Relaxed structures: Sc8SiAs3Te4

In Sc8SiAs3Te4, one Te atom in 8 (site 1 of 2) was replaced by S, Cl or I. All runs used one cell of 32 atoms, in which the atoms and the lattice relaxed.

Sc8SiAs3Te4 (R-3m), relaxed in HSE06:
{"group": "R-3m", "cell": {"a": 7.942, "c": 19.975}, "sites": [["As", "9e", 0, 0.5, 0], ["Sc", "6c", 0, 0, 0.2618], ["Sc", "18h", 0.0049, 0.5025, 0.7382], ["Si", "3a", 0, 0, 0], ["Te", "3b", 0, 0, 0.5], ["Te", "9d", 0, 0.5, 0.5]]}

S substituting for Te (site 1 of 2) in Sc8SiAs3Te4 (R-3m), 1 in 8, relaxed in r2SCAN:
{"group": "R-3m", "cell": {"a": 7.935, "c": 39.64}, "sites": [["As", "18h", 0.0003, 0.5001, 0.7495], ["S", "3a", 0, 0, 0], ["Sc", "6c", 0, 0, 0.1188], ["Sc", "6c", 0, 0, 0.3805], ["Sc", "18h", 0.0101, 0.5051, 0.8819], ["Sc", "18h", 0.0133, 0.5067, 0.6217], ["Si", "6c", 0, 0, 0.2531], ["Te", "3b", 0, 0, 0.5], ["Te", "9d", 0, 0.5, 0.5], ["Te", "9e", 0, 0.5, 0]]}

S substituting for Te (site 1 of 2) in Sc8SiAs3Te4 (R-3m), 1 in 8, relaxed in PBEsol:
{"group": "R-3m", "cell": {"a": 7.835, "c": 39.088}, "sites": [["As", "18h", 0.0001, 0.5, 0.2505], ["S", "3a", 0, 0, 0], ["Sc", "6c", 0, 0, 0.1189], ["Sc", "6c", 0, 0, 0.3803], ["Sc", "18h", 0.0105, 0.5053, 0.8818], ["Sc", "18h", 0.0165, 0.5083, 0.6223], ["Si", "6c", 0, 0, 0.2537], ["Te", "3b", 0, 0, 0.5], ["Te", "9d", 0, 0.5, 0.5], ["Te", "9e", 0, 0.5, 0]]}

S substituting for Te (site 1 of 2) in Sc8SiAs3Te4 (R-3m), 1 in 8, relaxed in HSE06:
{"group": "R-3m", "cell": {"a": 7.907, "c": 39.505}, "sites": [["As", "18h", 0, 0.5, 0.7505], ["S", "3b", 0, 0, 0.5], ["Sc", "6c", 0, 0, 0.1195], ["Sc", "6c", 0, 0, 0.3812], ["Sc", "18h", 0.0112, 0.5056, 0.3819], ["Sc", "18h", 0.0137, 0.5069, 0.1217], ["Si", "6c", 0, 0, 0.2467], ["Te", "3a", 0, 0, 0], ["Te", "9d", 0, 0.5, 0.5], ["Te", "9e", 0, 0.5, 0]]}

Cl substituting for Te (site 1 of 2) in Sc8SiAs3Te4 (R-3m), 1 in 8, relaxed in r2SCAN:
{"group": "R-3m", "cell": {"a": 7.944, "c": 40.054}, "sites": [["As", "18h", 0.0013, 0.5007, 0.7495], ["Cl", "3a", 0, 0, 0], ["Sc", "6c", 0, 0, 0.1187], ["Sc", "6c", 0, 0, 0.381], ["Sc", "18h", 0.004, 0.502, 0.881], ["Sc", "18h", 0.0089, 0.5044, 0.3815], ["Si", "6c", 0, 0, 0.2499], ["Te", "3b", 0, 0, 0.5], ["Te", "9d", 0, 0.5, 0.5], ["Te", "9e", 0, 0.5, 0]]}

Cl substituting for Te (site 1 of 2) in Sc8SiAs3Te4 (R-3m), 1 in 8, relaxed in PBEsol:
{"group": "R-3m", "cell": {"a": 7.839, "c": 39.537}, "sites": [["As", "18h", 0.001, 0.5005, 0.2496], ["Cl", "3b", 0, 0, 0.5], ["Sc", "6c", 0, 0, 0.1192], ["Sc", "6c", 0, 0, 0.3811], ["Sc", "18h", 0.004, 0.502, 0.3809], ["Sc", "18h", 0.0055, 0.5027, 0.881], ["Si", "6c", 0, 0, 0.2497], ["Te", "3a", 0, 0, 0], ["Te", "9d", 0, 0.5, 0.5], ["Te", "9e", 0, 0.5, 0]]}

Cl substituting for Te (site 1 of 2) in Sc8SiAs3Te4 (R-3m), 1 in 8, relaxed in HSE06:
{"group": "R-3m", "cell": {"a": 7.916, "c": 39.953}, "sites": [["As", "18h", 0.0015, 0.5007, 0.7495], ["Cl", "3a", 0, 0, 0], ["Sc", "6c", 0, 0, 0.1187], ["Sc", "6c", 0, 0, 0.381], ["Sc", "18h", 0.0039, 0.502, 0.881], ["Sc", "18h", 0.01, 0.505, 0.3816], ["Si", "6c", 0, 0, 0.2496], ["Te", "3b", 0, 0, 0.5], ["Te", "9d", 0, 0.5, 0.5], ["Te", "9e", 0, 0.5, 0]]}

I substituting for Te (site 1 of 2) in Sc8SiAs3Te4 (R-3m), 1 in 8, relaxed in r2SCAN:
{"group": "R-3m", "cell": {"a": 7.977, "c": 40.265}, "sites": [["As", "18h", 0.001, 0.5005, 0.7498], ["I", "3a", 0, 0, 0], ["Sc", "6c", 0, 0, 0.1189], ["Sc", "6c", 0, 0, 0.3812], ["Sc", "18h", 0.0013, 0.5007, 0.8806], ["Sc", "18h", 0.017, 0.5085, 0.3828], ["Si", "6c", 0, 0, 0.248], ["Te", "3b", 0, 0, 0.5], ["Te", "9d", 0, 0.5, 0.5], ["Te", "9e", 0, 0.5, 0]]}

I substituting for Te (site 1 of 2) in Sc8SiAs3Te4 (R-3m), 1 in 8, relaxed in PBEsol:
{"group": "R-3m", "cell": {"a": 7.87, "c": 39.75}, "sites": [["As", "18h", 0.001, 0.5005, 0.7498], ["I", "3a", 0, 0, 0], ["Sc", "6c", 0, 0, 0.1191], ["Sc", "6c", 0, 0, 0.381], ["Sc", "18h", 0.0006, 0.5003, 0.8804], ["Sc", "18h", 0.0152, 0.5076, 0.3824], ["Si", "6c", 0, 0, 0.2481], ["Te", "3b", 0, 0, 0.5], ["Te", "9d", 0, 0.5, 0.5], ["Te", "9e", 0, 0.5, 0]]}

I substituting for Te (site 1 of 2) in Sc8SiAs3Te4 (R-3m), 1 in 8, relaxed in HSE06:
{"group": "R-3m", "cell": {"a": 7.947, "c": 40.146}, "sites": [["As", "18h", 0.0012, 0.5006, 0.7498], ["I", "3a", 0, 0, 0], ["Sc", "6c", 0, 0, 0.1189], ["Sc", "6c", 0, 0, 0.3812], ["Sc", "18h", 0.0011, 0.5005, 0.8806], ["Sc", "18h", 0.0179, 0.5089, 0.3828], ["Si", "6c", 0, 0, 0.2478], ["Te", "3b", 0, 0, 0.5], ["Te", "9d", 0, 0.5, 0.5], ["Te", "9e", 0, 0.5, 0]]}
